Relaxed structures from a DFT study of Ga on Si's site in GeSi (F-43m)

They can include metastable forms and reference structures, such as a clean host or a free molecule. Learned potentials proposed many of the starting structures, and made any amorphous part.

A periodic cell (GaGe27Si26, charge -1), relaxed in r2SCAN:
54
Lattice="-8.3202 0 8.3202 0 8.3202 8.3202 -8.3202 8.3202 0" pbc="T T T"
Ge -8.315 8.313 0.002
Ge -5.544 2.775 2.772
Ge -8.323 5.555 2.777
Ge -11.083 8.316 2.776
Ge -5.547 8.317 2.77
Ge -8.323 11.091 2.779
Si -4.157 4.174 4.159
Si -6.913 6.943 4.156
Si -9.707 9.73 4.162
Ge -2.77 2.774 5.545
Ge -5.556 5.551 5.543
Ge -8.321 8.316 5.538
Ge -8.315 2.77 5.562
Ge -13.862 8.316 5.553
Si -6.907 4.161 6.937
Si -9.7 6.932 6.937
Si -4.154 6.94 6.926
Si -12.473 9.73 6.928
Si -6.933 9.712 6.928
Si -9.704 12.495 6.931
Ge -11.076 2.77 8.322
Ge -8.314 5.53 8.322
Ge -13.861 5.554 8.317
Ge -11.098 8.317 8.316
Ge -5.544 8.319 8.318
Ge -13.855 11.092 8.311
Ge -8.319 11.096 8.32
Ge -11.091 13.87 8.328
Si -9.699 4.162 9.729
Si -12.48 6.944 9.724
Si -6.93 6.933 9.707
Ga -15.25 9.719 9.703
Si -9.709 9.712 9.706
Si -4.152 9.711 9.707
Si -12.48 12.483 9.684
Si -6.932 12.494 9.707
Si -9.704 15.261 9.688
Ge -11.094 5.552 11.081
Ge -8.318 8.319 11.094
Ge -11.105 11.091 11.092
Ge -13.867 13.85 11.092
Si -9.709 6.939 12.484
Si -12.486 9.688 12.472
Si -6.93 9.712 12.485
Si -15.274 12.481 12.476
Si -9.702 12.474 12.479
Si -12.48 15.252 12.477
Ge -11.091 8.336 13.866
Ge -13.866 11.09 13.853
Ge -16.626 13.871 13.867
Ge -11.09 13.859 13.867
Si -9.695 9.686 15.262
Si -12.479 12.474 15.256
Si -15.268 15.261 15.256

A periodic cell (GaGe64Si63, charge -1), relaxed in r2SCAN:
128
Lattice="-11.0936 0 11.0936 0 11.0936 11.0936 -11.0936 11.0936 0" pbc="T T T"
Ge -5.546 5.546 -0.001
Ge -5.544 2.774 2.775
Ge -0.005 2.778 2.779
Ge -8.319 5.551 2.775
Ge -11.091 8.33 2.772
Ge -13.857 11.094 2.772
Ge -8.316 11.089 2.78
Si -4.155 4.161 4.163
Si -6.93 6.937 4.163
Si -9.688 9.707 4.16
Si -12.478 12.496 4.158
Ge -11.095 5.546 5.548
Ge -5.547 5.545 5.547
Ge -13.867 8.32 5.546
Ge -2.773 8.321 5.547
Ge -16.64 11.091 5.548
Ge -11.092 11.094 5.538
Ge -13.869 13.858 5.549
Ge -8.32 2.774 5.551
Ge -8.328 8.316 5.551
Si -6.931 4.161 6.938
Si -9.706 6.932 6.935
Si -4.16 6.932 6.934
Si -12.477 9.709 6.931
Si -6.931 9.704 6.928
Si -15.253 12.482 6.933
Si -9.707 12.479 6.93
Si -12.483 15.256 6.928
Ge -11.091 2.77 8.332
Ge -13.866 5.544 8.322
Ge -8.327 5.55 8.317
Ge -16.642 8.321 8.322
Ge -11.095 8.319 8.322
Ge -5.548 8.321 8.321
Ge -19.415 11.095 8.331
Ge -13.868 11.092 8.32
Ge -8.319 11.091 8.317
Ge -16.638 13.858 8.318
Ge -11.097 13.868 8.316
Ge -5.548 13.868 8.322
Ge -13.866 16.639 8.322
Ge -8.319 16.64 8.321
Si -9.688 4.159 9.707
Si -12.475 6.926 9.712
Si -6.93 6.929 9.705
Si -15.257 9.709 9.711
Si -9.705 9.705 9.706
Si -4.156 9.704 9.705
Si -18.028 12.497 9.71
Si -12.482 12.482 9.706
Si -6.934 12.477 9.707
Si -15.26 15.256 9.704
Si -9.709 15.253 9.706
Si -12.483 18.033 9.704
Ge -13.857 2.77 11.095
Ge -8.316 2.778 11.089
Ge -11.091 5.534 11.097
Ge -19.416 8.331 11.097
Ge -13.866 8.319 11.093
Ge -8.319 8.315 11.093
Ge -16.651 11.094 11.096
Ge -11.095 11.092 11.092
Ge -5.544 11.092 11.093
Ge -0.006 11.089 11.089
Ge -13.872 13.868 11.091
Ge -8.32 13.868 11.094
Ge -16.638 16.643 11.103
Ge -11.096 16.643 11.091
Ge -13.871 19.411 11.103
Si -12.48 4.158 12.499
Si -15.253 6.932 12.482
Si -9.707 6.928 12.481
Si -18.028 9.708 12.499
Si -12.481 9.705 12.482
Si -6.934 9.705 12.479
Ga -20.801 12.48 12.48
Si -15.257 12.479 12.48
Si -9.707 12.479 12.48
Si -4.157 12.479 12.48
Si -18.027 15.25 12.463
Si -12.481 15.253 12.478
Si -6.933 15.254 12.483
Si -15.254 18.026 12.48
Si -9.708 18.029 12.479
Si -12.478 20.8 12.463
Ge -13.87 5.55 13.861
Ge -16.637 8.317 13.859
Ge -11.096 8.316 13.868
Ge -13.871 11.091 13.869
Ge -8.319 11.093 13.869
Ge -16.65 13.864 13.866
Ge -11.094 13.868 13.868
Ge -19.416 16.627 13.865
Ge -13.866 16.64 13.869
Ge -16.641 19.413 13.869
Si -15.257 15.25 15.25
Si -18.032 18.021 15.249
Si -12.475 18.03 15.25
Si -15.25 20.803 15.25
Si -12.483 6.928 15.257
Si -15.259 9.704 15.257
Si -9.709 9.705 15.254
Si -18.027 12.461 15.253
Si -12.48 12.478 15.253
Si -6.932 12.481 15.255
Si -20.818 15.25 15.253
Si -9.704 15.254 15.255
Ge -16.636 11.102 16.645
Ge -11.095 11.092 16.643
Ge -19.415 13.864 16.632
Ge -13.866 13.868 16.64
Ge -22.179 16.643 16.643
Ge -16.641 16.64 16.64
Ge -19.412 19.413 16.641
Si -12.482 9.704 18.031
Si -15.253 12.48 18.028
Si -9.707 12.478 18.031
Si -18.031 15.25 18.024
Si -12.476 15.248 18.032
Si -20.802 18.026 18.027
Si -15.254 18.026 18.029
Si -18.032 20.803 18.031
Ge -13.871 11.1 19.41
Ge -22.178 19.411 19.411
Si -12.48 12.46 20.801
Si -15.25 15.249 20.805
Si -18.032 18.03 20.806
Si -20.818 20.802 20.803

A periodic cell (GaGe27Si26, charge -1), relaxed in HSE06:
54
Lattice="-8.3202 0 8.3202 0 8.3202 8.3202 -8.3202 8.3202 0" pbc="T T T"
Ge -8.315 8.313 0.002
Ge -5.544 2.775 2.772
Ge -8.323 5.555 2.777
Ge -11.083 8.316 2.776
Ge -5.547 8.317 2.77
Ge -8.323 11.091 2.779
Si -4.157 4.174 4.159
Si -6.913 6.943 4.156
Si -9.707 9.73 4.162
Ge -2.77 2.774 5.545
Ge -5.556 5.551 5.543
Ge -8.321 8.316 5.538
Ge -8.315 2.77 5.562
Ge -13.862 8.316 5.553
Si -6.907 4.161 6.937
Si -9.7 6.932 6.937
Si -4.154 6.94 6.926
Si -12.473 9.73 6.928
Si -6.933 9.712 6.928
Si -9.704 12.495 6.931
Ge -11.076 2.77 8.322
Ge -8.314 5.53 8.322
Ge -13.861 5.554 8.317
Ge -11.098 8.317 8.316
Ge -5.544 8.319 8.318
Ge -13.855 11.092 8.311
Ge -8.319 11.096 8.32
Ge -11.091 13.87 8.328
Si -9.699 4.162 9.729
Si -12.48 6.944 9.724
Si -6.93 6.933 9.707
Ga -15.25 9.719 9.703
Si -9.709 9.712 9.706
Si -4.152 9.711 9.707
Si -12.48 12.483 9.684
Si -6.932 12.494 9.707
Si -9.704 15.261 9.688
Ge -11.094 5.552 11.081
Ge -8.318 8.319 11.094
Ge -11.105 11.091 11.092
Ge -13.867 13.85 11.092
Si -9.709 6.939 12.484
Si -12.486 9.688 12.472
Si -6.93 9.712 12.485
Si -15.274 12.481 12.476
Si -9.702 12.474 12.479
Si -12.48 15.252 12.477
Ge -11.091 8.336 13.866
Ge -13.866 11.09 13.853
Ge -16.626 13.871 13.867
Ge -11.09 13.859 13.867
Si -9.695 9.686 15.262
Si -12.479 12.474 15.256
Si -15.268 15.261 15.256

A periodic cell (GaGe27Si26, net moment 1 μB), relaxed in HSE06:
54
Lattice="-8.3202 0 8.3202 0 8.3202 8.3202 -8.3202 8.3202 0" pbc="T T T"
Ge -2.767 0 2.768
Ge -5.546 2.773 2.771
Ge -8.317 5.554 2.772
Ge -5.536 8.319 2.781
Si -4.161 4.162 4.156
Si -6.915 6.932 4.157
Si -9.703 9.705 4.157
Ge -2.771 2.782 5.545
Ge -11.09 5.544 5.547
Ge -5.549 5.555 5.543
Ge -8.313 8.32 5.543
Ge -8.317 2.772 5.553
Ge -13.869 8.32 5.55
Si -6.92 4.162 6.929
Si -9.704 6.931 6.933
Si -4.154 6.935 6.927
Si -12.479 9.705 6.934
Si -6.929 9.708 6.931
Si -9.703 12.481 6.935
Ge -11.084 2.772 8.319
Ge -5.529 2.809 8.306
Ge -8.316 5.546 8.321
Ge -13.864 5.555 8.319
Ge -2.768 5.556 8.322
Ge -11.094 8.32 8.324
Ge -5.543 8.321 8.318
Ge -8.316 11.094 8.321
Si -9.708 4.162 9.716
Si -12.479 6.931 9.721
Si -6.931 6.934 9.706
Ga -15.252 9.698 9.706
Si -9.706 9.708 9.707
Si -4.156 9.707 9.705
Si -12.472 12.483 9.697
Si -6.93 12.483 9.706
Si -9.703 15.25 9.691
Ge -8.331 2.809 11.108
Ge -5.543 5.548 11.092
Ge -11.094 5.555 11.089
Ge -8.319 8.321 11.094
Ge -11.096 11.093 11.095
Si -9.709 6.935 12.484
Si -12.48 9.69 12.477
Si -6.932 9.707 12.481
Si -15.26 12.483 12.484
Si -9.701 12.476 12.479
Si -12.476 15.252 12.481
Ge -8.315 5.554 13.868
Ge -11.092 8.338 13.865
Ge -13.863 11.094 13.861
Si -9.702 9.689 15.255
Si -12.478 12.476 15.256
Si -15.267 15.25 15.253
Ge -8.326 8.318 16.63

A periodic cell (GaGe27Si26, charge -1), relaxed in DD-RSH-CAM:
54
Lattice="-8.3202 0 8.3202 0 8.3202 8.3202 -8.3202 8.3202 0" pbc="T T T"
Ge -5.543 2.775 2.775
Ge -0.013 2.78 2.79
Ge -8.32 5.552 2.775
Ge -11.085 8.315 2.775
Ge -5.539 8.308 2.777
Si -4.156 4.175 4.16
Si -6.915 6.941 4.159
Si -9.71 9.728 4.164
Ge -2.771 2.772 5.544
Ge -5.555 5.551 5.543
Ge -8.321 8.316 5.539
Ge -8.314 2.769 5.559
Ge -13.861 8.316 5.553
Si -6.908 4.164 6.934
Si -9.7 6.933 6.936
Si -4.154 6.939 6.926
Si -12.471 9.729 6.926
Si -6.932 9.712 6.929
Si -9.707 12.493 6.931
Ge -11.078 2.769 8.323
Ge -5.527 2.78 8.303
Ge -8.314 5.531 8.323
Ge -13.862 5.553 8.317
Ge -11.097 8.316 8.316
Ge -5.543 8.318 8.318
Ge -8.319 11.095 8.318
Ge -11.09 13.871 8.328
Ge -8.324 16.625 8.313
Si -9.703 4.165 9.728
Si -12.477 6.94 9.722
Si -6.931 6.936 9.706
Ga -15.252 9.721 9.705
Si -9.709 9.712 9.704
Si -4.154 9.712 9.708
Si -12.477 12.486 9.685
Si -6.931 12.491 9.705
Si -9.705 15.259 9.69
Ge -11.092 5.55 11.083
Ge -8.319 8.319 11.094
Ge -11.102 11.091 11.092
Ge -13.865 13.852 11.09
Si -9.709 6.939 12.484
Si -12.483 9.691 12.474
Si -6.928 9.711 12.484
Si -15.271 12.486 12.478
Si -9.701 12.476 12.479
Si -12.48 15.253 12.477
Ge -11.092 8.334 13.865
Ge -13.866 11.091 13.854
Ge -16.629 13.869 13.868
Ge -11.091 13.858 13.868
Si -9.699 9.69 15.258
Si -12.479 12.476 15.257
Si -15.267 15.26 15.251

A periodic cell (GaGe27Si26, net moment 1 μB), relaxed in DD-RSH-CAM:
54
Lattice="-8.3202 0 8.3202 0 8.3202 8.3202 -8.3202 8.3202 0" pbc="T T T"
Ge -2.768 -0.001 2.768
Ge -8.318 5.554 2.773
Ge -5.533 8.315 2.784
Si -4.161 4.162 4.156
Si -6.916 6.931 4.158
Si -9.705 9.705 4.16
Ge -2.771 2.782 5.545
Ge -11.09 5.543 5.547
Ge -5.549 5.555 5.542
Ge -13.868 8.319 5.55
Ge -8.313 8.319 5.543
Ge -8.317 2.772 5.554
Si -6.92 4.163 6.928
Si -9.703 6.931 6.933
Si -4.154 6.935 6.927
Si -12.476 9.705 6.932
Si -6.929 9.708 6.931
Si -9.703 12.481 6.935
Ge -11.083 2.772 8.319
Ge -5.524 2.812 8.3
Ge -8.316 5.545 8.321
Ge -13.864 5.555 8.319
Ge -2.768 5.556 8.322
Ge -11.094 8.319 8.324
Ge -5.543 8.321 8.318
Ge -0.009 8.313 8.307
Ge -8.316 11.094 8.321
Si -9.71 4.164 9.716
Si -12.478 6.931 9.721
Si -6.931 6.934 9.706
Ga -15.252 9.702 9.705
Si -9.706 9.708 9.707
Si -4.156 9.707 9.705
Si -12.471 12.484 9.697
Si -6.93 12.483 9.706
Si -9.705 15.249 9.691
Ge -8.337 2.812 11.113
Ge -11.095 5.555 11.089
Ge -8.319 8.321 11.095
Ge -11.096 11.093 11.095
Ge -5.546 11.093 11.091
Ge -13.864 13.867 11.093
Si -9.709 6.935 12.484
Si -12.479 9.69 12.478
Si -6.932 9.707 12.481
Si -15.26 12.485 12.485
Si -9.701 12.476 12.479
Si -12.477 15.252 12.481
Ge -8.315 5.554 13.869
Ge -11.092 8.338 13.865
Ge -13.863 11.094 13.86
Si -9.703 9.688 15.254
Si -12.478 12.475 15.256
Si -15.267 15.249 15.252
